Computed properties of Ta2Mo2CN (Pm)

This crystal was derived from Ta2V2CN (Pm; itself made from Ta2N by substitution) by replacing V by Mo.

Method
r2SCAN: meta-GGA DFT (our DFT code), gave the structure
PBEsol: plane-wave DFT (our DFT code), relaxed for itself

Computing times, on virtual CPUs of a shared AMD EPYC server
Method | k-points | One run
r2SCAN (our DFT code) | 8×12×7 | 1.7 min on 1 CPU
PBEsol (our DFT code) | 8×12×7 | 61 s on 1 CPU
SCAN (VASP) | 8×12×7 | not given
HSE06 (our DFT code) | 7×10×6 | 78 s on 4 CPUs
PBEsol+DMFT (w2dynamics) | 12×8×6 | not given
One run is the wall time to compute the 6-atom cell from scratch, at fixed geometry with those k-points, plus any analysis of its bands, orbitals and charges, which differs between methods. DMFT's k-points and times are for primitive cells, which can have fewer atoms, and one run covers its bands and all the iterations of its loop.

The formation energy's elemental references include diamond-cubic C. The plasma energy is the unscreened one, from the bands' slopes on the Fermi surface, which was sampled on a fine grid of its own, and not on the k-mesh. It is not the plasmon's energy, which is shifted by transitions between bands. Among metals that have been measured, Drude fits to optical data mostly come within 10% of such values for simple and noble metals. They are up to about 40% lower for transition metals and their compounds, and lower still for strongly correlated ones. The mean over directions is a root mean square. Spin-orbit coupling can matter with Ta: in tests on metals with 5d elements, it lowered the plasma energy by 5% typically and 17% at most. The resistivity is only the part that phonons cause in a perfect, ordered crystal, by the Boltzmann equation with harmonic phonons and no thermal expansion. In tests, half of 74 compounds measured 1.1 to 2 times r2SCAN's value, or 1.2 to 2.1 times PBEsol's, in part from their defects. A quarter measured more, carbides often several times as much, and a few about a third less than was computed. Spin-orbit coupling is left out, and can matter with Ta: in tests with Ta, W, Re, Ir and Pt, leaving it out put the resistivity 4 to 36% low. The mean over directions is the inverse of the mean conductivity, and is near a polycrystal's value.

Properties
Property | r2SCAN | PBEsol
Formation energy (eV/atom) | −0.495 | −0.523
Volume per atom (Å³) | 13.00 | 12.80
Resistivity from phonons at 300 K (mean over directions), in μΩ cm | 22.9 | 17.8
Drude plasma energy (mean over directions), in eV | 5.05 | 5.14

It has no band gap in r2SCAN, and the states at the Fermi level are mainly Mo d and Ta d. It has none in HSE06 either. Dynamical mean-field theory (PBEsol+DMFT in w2dynamics; U = 3.7 eV and J = 0.53 eV on Mo d; a static U of 6 eV on N p) describes the paramagnet at 600 K. Such results depend on U and J, and some true Mott insulators stay metals. The paramagnet is a Fermi liquid. It has a mass enhancement of 1.1 and no large unscreened d moment.

Stability
At 0 K, r2SCAN finds no imaginary vibration in a supercell of 144 atoms.

Structure
data_Ta2Mo2CN
_symmetry_space_group_name_H-M 'Pm'
_symmetry_Int_Tables_number 6
_cell_length_a 4.702
_cell_length_b 3.095
_cell_length_c 5.359
_cell_angle_alpha 90
_cell_angle_beta 90.03
_cell_angle_gamma 90
loop_
_atom_site_label
_atom_site_fract_x
_atom_site_fract_y
_atom_site_fract_z
C1 0.0063 0 0.9992
N1 0.9991 0.5 0.5003
Mo1 0.2497 0.5 0.1631
Mo2 0.25 0 0.6707
Ta1 0.7516 0 0.3324
Ta2 0.7432 0.5 0.8343